Crystal record: Sc2TaFe (Imm2)

The starting structure is a calculated one from the Alexandria database (agm003178598).

How was it computed?
r2SCAN: meta-GGA DFT (our DFT code), gave the structure
HSE06: hybrid DFT (our DFT code), relaxed for itself
PBEsol: plane-wave DFT (our DFT code), relaxed for itself
PET-OMat-S: machine-learned potential, relaxed for itself

Computing times, on virtual CPUs of a shared AMD EPYC server
Method | k-points | One run
r2SCAN (our DFT code) | 12×12×12 | 2.1 min on 1 CPU
PBEsol (our DFT code) | 12×12×12 | 88 s on 1 CPU
OFR2 (VASP) | 12×12×12 | not given
r2SCAN+rVV10 (our DFT code) | 12×12×12 | 84 s on 1 CPU
HSE06 (our DFT code) | 10×10×10 | 52 s on 8 CPUs
PET-OMat-S | n/a | under 1 s on 1 CPU
PBEsol+DMFT (w2dynamics) | 12×12×12 | not given
One run is the wall time to compute the 4-atom cell from scratch, at fixed geometry with those k-points, plus any analysis of its bands, orbitals and charges, which differs between methods. DMFT's k-points and times are for primitive cells, which can have fewer atoms, and one run covers its bands and all the iterations of its loop.

The properties listed below are for a state with no moment on Fe. HSE06 tends to make a metal's bands too wide and its moments too large, so a GGA is often nearer to measurement. The density of states is a broadened average over interpolated bands, and can be 20% or more from the value at the Fermi level itself.

Where are the atoms?
The crystal is orthorhombic (Imm2). Its primitive cell in extended XYZ format, in Å:
4
Lattice="-3.1742 0 0 0 4.7767 0 1.5871 -2.3883 -4.7746" pbc="T T T"
Sc -1.587 2.388 -4.762
Sc -1.587 0 -2.771
Fe 0 2.388 -2.633
Ta -1.587 2.388 -0.807

What does the calculation predict?
Formation energy (eV/atom): r2SCAN gives 0.088, HSE06 gives 0.201, PBEsol gives −0.038, PET-OMat-S gives −0.030
Volume per atom (Å³): r2SCAN gives 18.10, HSE06 gives 18.10, PBEsol gives 17.57, PET-OMat-S gives 18.40
Bulk modulus (GPa): r2SCAN gives 109, HSE06 gives 118, PBEsol gives 110, PET-OMat-S gives 97
Density of states at E_F (states/eV per atom): r2SCAN gives 0.56, HSE06 gives 0.39, PBEsol gives 0.68
Shear modulus (GPa): r2SCAN gives 67, HSE06 gives 81, PBEsol gives 63, PET-OMat-S gives 56
Debye temperature from elasticity (K): r2SCAN gives 377, HSE06 gives 413, PBEsol gives 364, PET-OMat-S gives 345

It has no band gap in r2SCAN. It has none in HSE06 either. Dynamical mean-field theory (PBEsol+DMFT in w2dynamics; U = 6.6 eV and J = 0.82 eV on Fe d) describes the paramagnet at 600 K. Such results depend on U and J. The paramagnet is a Fermi liquid. It has a mass enhancement of 1.1 and no large unscreened d moment.

What is known of its stability?
At 0 K, PBEsol finds no imaginary vibration at the zone centre. In r2SCAN it is unstable against its elements.